Relaxed structures: SiS2

Superlattices of SiS2 and GeS2 were built with (100) interfaces. Each has n planes of Si and then n of Ge, and n was varied. Each stands free: its atoms and lattice relaxed, so the two kinds of layer share one in-plane lattice. The two pure crystals are given unstrained, in the same structure.

SiGeS4 (Pccm), 1 + 1 superlattice, relaxed in PBE+D3(BJ) (our DFT code):
{"group": "Pccm", "cell": {"a": 5.572, "b": 9.313, "c": 5.696}, "sites": [["Ge", "2e", 0, 0, 0.25], ["S", "4q", 0.2232, 0.1277, 0.5], ["S", "4q", 0.288, 0.3814, 0], ["Si", "2h", 0.5, 0.5, 0.25]]}

SiGeS4 (Pccm), 1 + 1 superlattice, relaxed in LDA (CP2K):
{"group": "Pccm", "cell": {"a": 5.607, "b": 8.786, "c": 5.634}, "sites": [["Ge", "2e", 0, 0, 0.25], ["S", "4q", 0.2214, 0.1303, 0.5], ["S", "4q", 0.2877, 0.3776, 0], ["Si", "2h", 0.5, 0.5, 0.25]]}

SiGeS4 (Pbcm), 2 + 2 superlattice, relaxed in PBE+D3(BJ) (our DFT code):
{"group": "Pbcm", "cell": {"a": 11.164, "b": 9.292, "c": 5.697}, "sites": [["Ge", "4c", 0.3745, 0.25, 0], ["S", "4d", 0.0189, 0.6308, 0.75], ["S", "4d", 0.2297, 0.6306, 0.25], ["S", "4d", 0.2625, 0.1228, 0.25], ["S", "4d", 0.4865, 0.1226, 0.75], ["Si", "4c", 0.1243, 0.75, 0]]}

SiGeS4 (Pbcm), 2 + 2 superlattice, relaxed in LDA (CP2K):
{"group": "Pbcm", "cell": {"a": 11.238, "b": 8.764, "c": 5.634}, "sites": [["Ge", "4c", 0.375, 0.25, 0], ["S", "4d", 0.0192, 0.6271, 0.75], ["S", "4d", 0.2304, 0.6267, 0.25], ["S", "4d", 0.2639, 0.1201, 0.25], ["S", "4d", 0.4858, 0.1197, 0.75], ["Si", "4c", 0.1249, 0.75, 0]]}

GeS2 (Ibam), relaxed in PBE+D3(BJ) (our DFT code):
{"group": "Ibam", "cell": {"a": 5.768, "b": 8.996, "c": 5.878}, "sites": [["Ge", "4a", 0, 0, 0.25], ["S", "8j", 0.2172, 0.1274, 0]]}
